Relaxed structures: AgCuZnGeTe4

Biaxial strain was applied to AgCuZnGeTe4 in the (001) plane. Positive strain is tensile. The atoms and the rest of the lattice relaxed, so that the only stress is the imposed one.

AgCuZnGeTe4 (I-4), relaxed in HSE12s:
{"group": "I-4", "cell": {"a": 6.13, "c": 12.441}, "sites": [["Ag", "2a", 0, 0, 0], ["Cu", "2b", 0, 0, 0.5], ["Ge", "2c", 0, 0.5, 0.25], ["Te", "8g", 0.2319, 0.2446, 0.3738], ["Zn", "2d", 0, 0.5, 0.75]]}

AgCuZnGeTe4 (I-4), -1.5% biaxial strain in the (001) plane, relaxed in r2SCAN:
{"group": "I-4", "cell": {"a": 6.038, "c": 12.513}, "sites": [["Ag", "2a", 0, 0, 0], ["Cu", "2b", 0, 0, 0.5], ["Ge", "2c", 0, 0.5, 0.25], ["Te", "8g", 0.2348, 0.2391, 0.3756], ["Zn", "2d", 0, 0.5, 0.75]]}

AgCuZnGeTe4 (I-4), -1.5% biaxial strain in the (001) plane, relaxed in PBEsol:
{"group": "I-4", "cell": {"a": 6.003, "c": 12.348}, "sites": [["Ag", "2a", 0, 0, 0], ["Cu", "2b", 0, 0, 0.5], ["Ge", "2c", 0, 0.5, 0.25], ["Te", "8g", 0.2371, 0.2377, 0.3773], ["Zn", "2d", 0, 0.5, 0.75]]}

AgCuZnGeTe4 (I-4), -1.5% biaxial strain in the (001) plane, relaxed in HSE06:
{"group": "I-4", "cell": {"a": 6.04, "c": 12.609}, "sites": [["Ag", "2a", 0, 0, 0], ["Cu", "2b", 0, 0, 0.5], ["Ge", "2c", 0, 0.5, 0.25], ["Te", "8g", 0.2332, 0.2427, 0.374], ["Zn", "2d", 0, 0.5, 0.75]]}

AgCuZnGeTe4 (I-4), -0.75% biaxial strain in the (001) plane, relaxed in r2SCAN:
{"group": "I-4", "cell": {"a": 6.084, "c": 12.401}, "sites": [["Ag", "2a", 0, 0, 0], ["Cu", "2b", 0, 0, 0.5], ["Ge", "2c", 0, 0.5, 0.25], ["Te", "8g", 0.2344, 0.2394, 0.3759], ["Zn", "2d", 0, 0.5, 0.75]]}

AgCuZnGeTe4 (I-4), -0.75% biaxial strain in the (001) plane, relaxed in PBEsol:
{"group": "I-4", "cell": {"a": 6.049, "c": 12.231}, "sites": [["Ag", "2a", 0, 0, 0], ["Cu", "2b", 0, 0, 0.5], ["Ge", "2c", 0, 0.5, 0.25], ["Te", "8g", 0.2369, 0.238, 0.3776], ["Zn", "2d", 0, 0.5, 0.75]]}

AgCuZnGeTe4 (I-4), -0.75% biaxial strain in the (001) plane, relaxed in HSE06:
{"group": "I-4", "cell": {"a": 6.085, "c": 12.5}, "sites": [["Ag", "2a", 0, 0, 0], ["Cu", "2b", 0, 0, 0.5], ["Ge", "2c", 0, 0.5, 0.25], ["Te", "8g", 0.2328, 0.2431, 0.3743], ["Zn", "2d", 0, 0.5, 0.75]]}

AgCuZnGeTe4 (I-4), +0.75% biaxial strain in the (001) plane, relaxed in r2SCAN:
{"group": "I-4", "cell": {"a": 6.176, "c": 12.173}, "sites": [["Ag", "2a", 0, 0, 0], ["Cu", "2b", 0, 0, 0.5], ["Ge", "2c", 0, 0.5, 0.25], ["Te", "8g", 0.2338, 0.2398, 0.3765], ["Zn", "2d", 0, 0.5, 0.75]]}

AgCuZnGeTe4 (I-4), +0.75% biaxial strain in the (001) plane, relaxed in PBEsol:
{"group": "I-4", "cell": {"a": 6.14, "c": 11.991}, "sites": [["Ag", "2a", 0, 0, 0], ["Cu", "2b", 0, 0, 0.5], ["Ge", "2c", 0, 0.5, 0.25], ["Te", "8g", 0.2364, 0.2384, 0.3783], ["Zn", "2d", 0, 0.5, 0.75]]}

AgCuZnGeTe4 (I-4), +0.75% biaxial strain in the (001) plane, relaxed in HSE06:
{"group": "I-4", "cell": {"a": 6.177, "c": 12.28}, "sites": [["Ag", "2a", 0, 0, 0], ["Cu", "2b", 0, 0, 0.5], ["Ge", "2c", 0, 0.5, 0.25], ["Te", "8g", 0.2321, 0.2438, 0.3749], ["Zn", "2d", 0, 0.5, 0.75]]}

AgCuZnGeTe4 (I-4), +1.5% biaxial strain in the (001) plane, relaxed in r2SCAN:
{"group": "I-4", "cell": {"a": 6.222, "c": 12.058}, "sites": [["Ag", "2a", 0, 0, 0], ["Cu", "2b", 0, 0, 0.5], ["Ge", "2c", 0, 0.5, 0.25], ["Te", "8g", 0.2335, 0.2401, 0.3768], ["Zn", "2d", 0, 0.5, 0.75]]}

AgCuZnGeTe4 (I-4), +1.5% biaxial strain in the (001) plane, relaxed in PBEsol:
{"group": "I-4", "cell": {"a": 6.186, "c": 11.869}, "sites": [["Ag", "2a", 0, 0, 0], ["Cu", "2b", 0, 0, 0.5], ["Ge", "2c", 0, 0.5, 0.25], ["Te", "8g", 0.2362, 0.2387, 0.3786], ["Zn", "2d", 0, 0.5, 0.75]]}

AgCuZnGeTe4 (I-4), +1.5% biaxial strain in the (001) plane, relaxed in HSE06:
{"group": "I-4", "cell": {"a": 6.223, "c": 12.17}, "sites": [["Ag", "2a", 0, 0, 0], ["Cu", "2b", 0, 0, 0.5], ["Ge", "2c", 0, 0.5, 0.25], ["Te", "8g", 0.2317, 0.2441, 0.3752], ["Zn", "2d", 0, 0.5, 0.75]]}

AgCuZnGeTe4 (I-4), +1.5% biaxial strain in the (001) plane, relaxed in HSE12s:
{"group": "I-4", "cell": {"a": 6.222, "c": 12.225}, "sites": [["Ag", "2a", 0, 0, 0], ["Cu", "2b", 0, 0, 0.5], ["Ge", "2c", 0, 0.5, 0.25], ["Te", "8g", 0.2312, 0.2455, 0.3744], ["Zn", "2d", 0, 0.5, 0.75]]}

AgCuZnGeTe4 (I-4), +1.5% biaxial strain in the (001) plane, other dimensions held, relaxed in r2SCAN:
{"group": "I-4", "cell": {"a": 6.222, "c": 12.29}, "sites": [["Ag", "2a", 0, 0, 0], ["Cu", "2b", 0, 0, 0.5], ["Ge", "2c", 0, 0.5, 0.25], ["Te", "8g", 0.2334, 0.2402, 0.3764], ["Zn", "2d", 0, 0.5, 0.75]]}

AgCuZnGeTe4 (I-4), +1.5% biaxial strain in the (001) plane, other dimensions held, relaxed in PBEsol:
{"group": "I-4", "cell": {"a": 6.186, "c": 12.112}, "sites": [["Ag", "2a", 0, 0, 0], ["Cu", "2b", 0, 0, 0.5], ["Ge", "2c", 0, 0.5, 0.25], ["Te", "8g", 0.2361, 0.2388, 0.3783], ["Zn", "2d", 0, 0.5, 0.75]]}

AgCuZnGeTe4 (I-4), +1.5% biaxial strain in the (001) plane, other dimensions held, relaxed in HSE06:
{"group": "I-4", "cell": {"a": 6.223, "c": 12.392}, "sites": [["Ag", "2a", 0, 0, 0], ["Cu", "2b", 0, 0, 0.5], ["Ge", "2c", 0, 0.5, 0.25], ["Te", "8g", 0.2316, 0.2444, 0.3747], ["Zn", "2d", 0, 0.5, 0.75]]}
